Crystal record: TiCuAl (Imma)

This crystal was derived from TaCuAl (Imma) by replacing Ta by Ti.

Method
The DFT code relaxed the cell in r2SCAN, with the DFT code's soft PAW datasets, plane waves to 500 eV, Gaussian smearing of 0.1 eV. That geometry also served for the hybrid HSE06. A copy was also relaxed with PBEsol.

Computing times, on virtual CPUs of a shared AMD EPYC server
Method | k-points | One run
r2SCAN | 11×11×11 | 73 s on 2 CPUs
PBEsol | 11×11×11 | 95 s on 1 CPU
HSE06 | 9×9×9 | 2.9 min on 12 CPUs
HISS | 9×9×9 | 3.2 min on 12 CPUs
PBEsol+DMFT (w2dynamics) | 10×10×10 | not given
One run is the wall time to compute the 6-atom cell from scratch, at fixed geometry with those k-points, plus any analysis of its bands, orbitals and charges, which differs between methods. DMFT's k-points and times are for primitive cells, which can have fewer atoms, and one run covers its bands and all the iterations of its loop.

r2SCAN tends to overstate a metal's moments. The plasma energy is the unscreened one, from the bands' slopes on the Fermi surface, which was sampled on a fine grid of its own, and not on the k-mesh. It is not the plasmon's energy, which is shifted by transitions between bands. Among metals that have been measured, Drude fits to optical data mostly come within 10% of such values for simple and noble metals. They are up to about 40% lower for transition metals and their compounds, and lower still for strongly correlated ones. The mean over directions is a root mean square. HSE06 tends to make a metal's bands too wide and its moments too large, so a GGA is often nearer to measurement. The spins were started parallel, and another order may lie lower.

Structure
Orthorhombic, Imma (No. 74), with a = 4.949 Å, b = 5.079 Å, c = 6.908 Å
Al 4a (0, 0, 0)
Cu 4d (1/4, 1/4, 3/4)
Ti 4e (0, 1/4, 0.375)

Properties
Formation energy (eV/atom): r2SCAN gives −0.399, PBEsol gives −0.328
Spin moment per atom (μB): r2SCAN gives 0.44, HSE06 gives 0.49, PBEsol gives 0.29
Volume per atom (Å³): r2SCAN gives 14.47, PBEsol gives 14.20
Drude plasma energy (mean over directions), in eV: r2SCAN gives 3.79, PBEsol gives 3.54

It has no band gap in r2SCAN, and the states at the Fermi level are mainly Ti d. It has none in HSE06 or HISS either. Dynamical mean-field theory (PBEsol+DMFT in w2dynamics; U = 3.7 eV and J = 0.57 eV on Ti d) describes the paramagnet at 600 K. Such results depend on U and J. The paramagnet is a Fermi liquid. It has a mass enhancement of 1.4 and no large unscreened d moment.

Stability
At 0 K, PBEsol finds no imaginary vibration at the zone centre.